Crystal record: Li2AlGaTe2Se2 (P1)

Li2AlGaTe2Se2 was modelled from CuGaTe2 (I-42d) by making a 2 + 2 superlattice of Ga and Al (110) planes, then replacing Cu by Li, then replacing 50% of the Te by Se in an ordered pattern.

Structure relaxed by PBEsol in the program GPAW. Also run on that structure: the hybrid HSE06 (VASP). Relaxed separately: the machine-learned potential PET-OMat-S.

Computing times, on virtual CPUs of a shared Intel Xeon server
Method | k-points | One run
PBEsol (GPAW) | 4×4×3 | 3.8 min on 2 CPUs
r2SCAN (VASP) | 4×4×3 | not given
MS1 (VASP) | 4×4×3 | not given
HSE06 (VASP) | 2×2×2 | not given
PBE0 (VASP) | 2×2×2 | not given
PET-OMat-S | n/a | under 1 s on 1 CPU
One run is the wall time to compute the 16-atom cell from scratch, at fixed geometry with those k-points, plus any analysis of its bands, orbitals and charges, which differs between methods.

Spin-orbit coupling is left out of the properties listed below, though the crystal holds Te.

The crystal is triclinic (P1). Its primitive cell in fractional coordinates:
a, b, c = 7.066, 7.067, 8.651 Å; α, β, γ = 88.6°, 88.61°, 104.56°
Li 0.4772 0.0254 0.75
Li 0.9742 0.5235 0.2497
Li 0.0219 0.9754 0.9988
Li 0.5261 0.4761 0.5014
Al 0.9935 0.5062 0.7507
Al 0.007 0.9943 0.5
Ga 0.4972 0.0031 0.2492
Ga 0.5023 0.4959 0.0002
Te 0.3742 0.6265 0.75
Te 0.8767 0.1244 0.2497
Te 0.8759 0.126 0.7487
Te 0.3737 0.6233 0.2518
Se 0.3887 0.1397 0.0153
Se 0.8934 0.6421 0.5167
Se 0.3581 0.1102 0.4839
Se 0.86 0.6078 0.9839

At 0 K, PET-OMat-S finds no imaginary vibration at the zone centre. Its PBEsol energy of mixing from Li2AlGaTe4 and Li2AlGaSe4 in the Pc structure is +10 meV/atom.

Property | PBEsol | HSE06 | PET-OMat-S
Band gap (eV) | 2.02 | 2.99 | n/a
Formation energy (eV/atom) | −0.784 | n/a | −0.832
Volume per atom (Å³) | 26.11 | n/a | 27.09
Bulk modulus (GPa) | n/a | n/a | 31

In PBEsol the gap is direct in this ordered cell; the valence edge is mainly Se p and Te p.